Relaxed structures: InSc2N3

Films of InSc2N3 with (10-10) faces were cut to different thicknesses. Each has the bulk's composition, and bare surfaces. Indices refer to the conventional cell of the ordered crystal (P-3m1). On the cubic axes of the simpler crystal in which Sc and In aren't told apart, (10-10) is of the type {211}. The in-plane lattice was held at the bulk's, and all atoms relaxed.

The (10-10) surface of InSc2N3 (P-3m1), 5.6 Å film, relaxed in PBE (Quantum ESPRESSO):
12
Lattice="7.857 0 0 0 3.2497 0 0 0 17.686" pbc="T T F"
Sc 4.543 0 6.588
N 1.23 0 6.902
In 7.817 1.625 7.124
N 3.764 1.625 7.508
N 6.191 0 7.748
Sc 2.428 0 8.578
Sc 5.428 1.625 9.108
N 1.666 1.625 9.938
N 4.093 0 10.178
In 0.04 0 10.563
N 6.627 1.625 10.784
Sc 3.314 1.625 11.098

The (10-10) surface of InSc2N3 (P-3m1), 8.4 Å film, relaxed in PBE (Quantum ESPRESSO):
18
Lattice="7.857 0 0 0 3.2497 0 0 0 20.4977" pbc="T T F"
N 1.159 0 6.596
Sc 5.059 0 6.799
In 0.041 1.625 7.268
N 4.004 1.625 7.429
Sc 2.425 0 8.209
N 6.374 0 8.305
N 1.359 1.625 9.34
Sc 5.18 1.625 9.414
In 0 0 10.249
N 3.928 0 10.249
Sc 2.677 1.625 11.084
N 6.498 1.625 11.158
N 1.482 0 12.193
Sc 5.432 0 12.288
N 3.853 1.625 13.069
In 7.816 1.625 13.23
Sc 2.798 0 13.699
N 6.698 0 13.902

The (10-10) surface of InSc2N3 (P-3m1), 11.2 Å film, relaxed in PBE (Quantum ESPRESSO):
24
Lattice="7.857 0 0 0 3.2497 0 0 0 23.3093" pbc="T T F"
N 1.154 0 6.576
Sc 5.036 0 6.791
In 0.036 1.625 7.242
N 3.994 1.625 7.438
Sc 2.4 0 8.218
N 6.356 0 8.292
N 1.365 1.625 9.316
Sc 5.165 1.625 9.4
In 7.837 0 10.218
N 3.93 0 10.289
Sc 2.631 1.625 11.144
N 6.489 1.625 11.163
N 1.367 0 12.147
Sc 5.226 0 12.165
N 3.927 1.625 13.02
In 0.019 1.625 13.092
Sc 2.692 0 13.909
N 6.492 0 13.993
N 1.501 1.625 15.017
Sc 5.457 1.625 15.092
N 3.863 0 15.871
In 7.821 0 16.068
Sc 2.821 1.625 16.518
N 6.703 1.625 16.733
